Crystal record: Bi3PN2 (Amm2)

This crystal was built from Ta3PN2 (Amm2; itself made from TaN by substitution) by replacing Ta by Bi.

How was it computed?
Quantum ESPRESSO relaxed the cell in PBE, with PseudoDojo 0.4.1 norm-conserving PBE pseudopotentials, cutoffs of 80 Ry for the orbitals and 320 Ry for the density, and Gaussian smearing of 0.1 eV. A copy was also relaxed with the machine-learned potential PET-OMat-S.

Computing times, on virtual CPUs of a shared server
Method | k-points | One run
PBE (Quantum ESPRESSO) | 12×7×7 | 3.7 min on 8 CPUs
r2SCAN (VASP) | 12×7×7 | not given
PET-OMat-S | n/a | under 1 s on 1 CPU
One run is the wall time to compute the 6-atom cell from scratch, at fixed geometry with those k-points, plus any analysis of its bands, orbitals and charges, which differs between methods.

A machine-learned potential finds that this structure, once disturbed, distorts and gains at least 134 meV per atom. The density of states is a broadened average over interpolated bands, and can be 20% or more from the value at the Fermi level itself. The formation energy's elemental references include orthorhombic P.

Where are the atoms?
data_Bi3PN2
_symmetry_space_group_name_H-M 'Amm2'
_symmetry_Int_Tables_number 38
_cell_length_a 3.338
_cell_length_b 12.101
_cell_length_c 6.328
_cell_angle_alpha 90
_cell_angle_beta 90
_cell_angle_gamma 90
loop_
_atom_site_label
_atom_site_fract_x
_atom_site_fract_y
_atom_site_fract_z
N1 0 0.2007 0.1602
P1 0 0 0.6376
Bi1 0 0 0.0679
Bi2 0.5 0.1945 0.487

What does the calculation predict?
Property | PBE | PET-OMat-S
Formation energy (eV/atom) | 0.719 | 0.679
Volume per atom (Å³) | 21.30 | 21.23
Density of states at E_F (states/eV per atom) | 0.34 | n/a

It has no band gap in PBE, and the states at the Fermi level are mainly N p and P p.

What is known of its stability?
At 0 K, PET-OMat-S finds it unstable, with imaginary vibration at the zone centre (down to 56i cm⁻¹). In PBE it is unstable against its elements.